Cubic Y2PtPd from first principles

Y2PtPd was built from Y2RhPd (Fm-3m) by replacing Rh by Pt.

r2SCAN: meta-GGA DFT (our DFT code), gave the structure
PBEsol: plane-wave DFT (our DFT code), relaxed for itself

Computing times, on virtual CPUs of a shared AMD EPYC server
Method | k-points | One run
r2SCAN (our DFT code) | 10×10×10 | 32 s on 1 CPU
PBEsol (our DFT code) | 10×10×10 | 18 s on 1 CPU
MS2 (VASP) | 10×10×10 | not given
HSE06 (our DFT code) | 8×8×8 | 40 s on 4 CPUs
HSEsol (our DFT code) | 8×8×8 | 30 s on 4 CPUs
One run is the wall time to compute the 4-atom cell from scratch, at fixed geometry with those k-points, plus any analysis of its bands, orbitals and charges, which differs between methods.

The plasma energy is the unscreened one, from the bands' slopes on the Fermi surface, which was sampled on a fine grid of its own, and not on the k-mesh. It is not the plasmon's energy, which is shifted by transitions between bands. Among metals that have been measured, Drude fits to optical data mostly come within 10% of such values for simple and noble metals. They are up to about 40% lower for transition metals and their compounds, and lower still for strongly correlated ones. Spin-orbit coupling can matter with Pt: in tests on metals with 5d elements, it lowered the plasma energy by 5% typically and 17% at most. The resistivity is only the part that phonons cause in a perfect, ordered crystal, by the Boltzmann equation with harmonic phonons and no thermal expansion. In tests, half of 74 compounds measured 1.1 to 2 times r2SCAN's value, or 1.2 to 2.1 times PBEsol's, in part from their defects. A quarter measured more, carbides often several times as much, and a few about a third less than was computed. Spin-orbit coupling is left out, and can matter with Pt: in tests with Ta, W, Re, Ir and Pt, leaving it out put the resistivity 4 to 36% low.

Formation energy (eV/atom): r2SCAN gives −1.123, PBEsol gives −1.030
Volume per atom (Å³): r2SCAN gives 21.20, PBEsol gives 20.60
Resistivity from phonons at 300 K (mean over directions), in μΩ cm: r2SCAN gives 11.8, PBEsol gives 12.3
Drude plasma energy (mean over directions), in eV: r2SCAN gives 6.01, PBEsol gives 5.93

It has no band gap in r2SCAN. It has none in HSE06 or HSEsol either.

At 0 K, r2SCAN finds no imaginary vibration in a supercell of 108 atoms.

Cubic, Fm-3m (No. 225), with a = 6.974 Å
Y 8c (1/4, 1/4, 1/4)
Pt 4a (0, 0, 0)
Pd 4b (0, 0, 1/2)